Relaxed structures: WSiC2

The amount of P in WSiC2 was varied, by putting it in place of one C atom (3-fold site) in cells of 28, 16 and 8 atoms. In each cell the atoms and the lattice relaxed.

P substituting for C (3-fold site) in WSiC2 (R3m), 7.14% P, relaxed in PBE (VASP):
{"group": "R3", "cell": {"a": 8.314, "c": 17.064}, "sites": [["C", "3a", 0, 0, 0.4826], ["C", "9b", 0.0396, 0.7867, 0.1587], ["C", "9b", 0.041, 0.8099, 0.6743], ["C", "9b", 0.128, 0.4188, 0.4894], ["C", "9b", 0.1408, 0.4302, 0.0063], ["P", "3a", 0, 0, 0.9983], ["Si", "3a", 0, 0, 0.3703], ["Si", "9b", 0.053, 0.7832, 0.0478], ["Si", "9b", 0.1391, 0.4311, 0.3737], ["W", "3a", 0, 0, 0.8592], ["W", "9b", 0.0543, 0.8262, 0.5484], ["W", "9b", 0.1527, 0.4519, 0.8814]]}

P substituting for C (3-fold site) in WSiC2 (R3m), 12.5% P, relaxed in PBE (VASP):
{"group": "R3m", "cell": {"a": 6.324, "c": 17.263}, "sites": [["C", "3a", 0, 0, 0.4877], ["C", "9b", 0.0021, 0.501, 0.0068], ["C", "9b", 0.1762, 0.3524, 0.8235], ["P", "3a", 0, 0, 0.998], ["Si", "3a", 0, 0, 0.3751], ["Si", "9b", 0.0343, 0.5171, 0.3806], ["W", "3a", 0, 0, 0.8633], ["W", "9b", 0.1697, 0.3394, 0.2144]]}

P substituting for C (3-fold site) in WSiC2 (R3m), 25% P, relaxed in PBE (VASP):
8
Lattice="-1.588 2.7504 0 1.588 2.7504 0 1.588 0.9168 -12.0003" pbc="T T T"
Si 1.588 2.75 -10.825
C 1.588 2.75 -8.986
W 1.588 4.584 -8.038
C 0 1.834 -5.907
Si 0 3.667 -5.348
C 0 3.667 -3.412
W 1.588 2.75 -2.437
P 1.588 2.75 -0.048
